Monoclinic InAlGa3P3As2 from first principles

This crystal was modelled from InAl4P3As2 (Imm2; itself made from AlP by substitution) by replacing 75% of the Al by Ga in an ordered pattern.

Method
We optimised the atoms and lattice with plane-wave HSE06 in VASP, keeping the symmetry. For comparison we relaxed it with r2SCAN (VASP) and the machine-learned potential PET-MAD-S 1.6.

Computing times, on virtual CPUs of a shared Intel Xeon server
Method | k-points | One run
HSE06 (VASP) | 3×3×3 | 8.7 min on 16 CPUs
r2SCAN (VASP) | 6×6×6 | 3.8 min on 6 CPUs
PET-MAD-S 1.6 | n/a | under 1 s on 1 CPU
One run is the wall time to compute the 10-atom cell from scratch, at fixed geometry with those k-points, plus any analysis of its bands, orbitals and charges, which differs between methods. Semilocal runs correct the energies, forces and stresses of HSE06 (VASP) for a coarse k-mesh, and a single run's time leaves them out.

The formation energy's elemental references include orthorhombic P. The HSE06 k-mesh is coarse, which can put its gap about 0.1 eV off.

Structure
The crystal is monoclinic (Cm). Its primitive cell in fractional coordinates:
a, b, c = 3.979, 5.646, 10.533 Å; α, β, γ = 74.45°, 100.89°, 90°
Ga 0.3998 0.6071 0.7996
Ga 0.8007 0.1881 0.6014
Ga 0.6002 0.4068 0.2005
Al 0.1993 0.7898 0.3986
P 0.8965 0.8451 0.7931
P 0.1036 0.6384 0.2072
P 0.5 0.2817 0.0001
As 0.3013 0.4419 0.6025
As 0.6986 0.0437 0.3972
In 0 0.0075 0.9999

Stability
At 0 K, PET-MAD-S 1.6 finds no imaginary vibration in a supercell of 80 atoms. Its HSE06 energy of mixing from InAl4P3As2 and InGa4P3As2 in the Imm2 structure is +5 meV/atom.

Properties
Property | HSE06 | r2SCAN | PET-MAD-S 1.6
Band gap (eV) | 2.06 | 1.62 | n/a
Formation energy (eV/atom) | −0.484 | −0.492 | −0.487
Volume per atom (Å³) | 22.36 | 22.29 | 22.33
Bulk modulus (GPa) | n/a | n/a | 70
Harmonic-mean electron mass (m_e) | n/a | 0.115 | n/a

In HSE06 the gap is direct; the valence edge is mainly As p and P p; the conduction edge is mainly Ga s and P s. PBEsol in the program VASP disagrees on the formation energy, giving −0.345 eV/atom.